Computed properties of V2MoRu3 (P4/mmm)

This crystal was modelled from V2MoIr3 (P4/mmm) by replacing Ir by Ru.

r2SCAN: meta-GGA DFT (our DFT code), gave the structure
PBEsol: plane-wave DFT (our DFT code), relaxed for itself

Computing times, on virtual CPUs of a shared AMD EPYC server
Method | k-points | One run
r2SCAN (our DFT code) | 13×13×3 | 36 s on 1 CPU
PBEsol (our DFT code) | 13×13×3 | 26 s on 1 CPU
r2SCAN+SOC (our DFT code) | 13×13×3 | 52 s on 1 CPU
TM (VASP) | 13×13×3 | not given
HSE06 (our DFT code) | 11×11×3 | 46 s on 4 CPUs
One run is the wall time to compute the 6-atom cell from scratch, at fixed geometry with those k-points, plus any analysis of its bands, orbitals and charges, which differs between methods.

The plasma energy is the unscreened one, from the bands' slopes on the Fermi surface, which was sampled on a fine grid of its own, and not on the k-mesh. It is not the plasmon's energy, which is shifted by transitions between bands. Among metals that have been measured, Drude fits to optical data mostly come within 10% of such values for simple and noble metals. They are up to about 40% lower for transition metals and their compounds, and lower still for strongly correlated ones. The mean over directions is a root mean square, and can be far from the value in any one direction: here the values in the basal plane and along c differ by a factor of up to 2.1. The product ρλ of resistivity and mean free path follows from the Fermi surface alone, which was sampled on a fine grid of its own, and not on the k-mesh. It assumes one mean free path λ for all electrons, and gives neither ρ nor λ by itself. The smaller it is, the less resistivity a thin film's or wire's surfaces add. As a guide to real films it is rough: among metals that have been measured, fits to resistivity against thickness match it for some, and are larger for most, at times tenfold. The mean over directions is a harmonic one, and can be far from the value in any one direction: here the values in the basal plane and along c differ by a factor of up to 3.8.

The crystal is tetragonal, P4/mmm (No. 123), with a = 2.901 Å, c = 9.850 Å. Its sites are V 2g (0, 0, 0.340); Mo 1a (0, 0, 0); Ru 1d (1/2, 1/2, 1/2), 2h (1/2, 1/2, 0.195).

Formation energy (eV/atom): r2SCAN gives −0.174, PBEsol gives −0.125
Volume per atom (Å³): r2SCAN gives 13.82, PBEsol gives 13.58
Drude plasma energy (mean over directions), in eV: r2SCAN gives 4.80, PBEsol gives 4.81
Resistivity times mean free path, ρλ (mean over directions), in 10⁻¹⁶ Ω m²: r2SCAN gives 8.50, PBEsol gives 8.33

It has no band gap in r2SCAN, and the states at the Fermi level are mainly V d and Ru d. It has none in HSE06 either.

At 0 K, PBEsol finds an imaginary vibration in a supercell of 300 atoms, which may only come from too few k-points.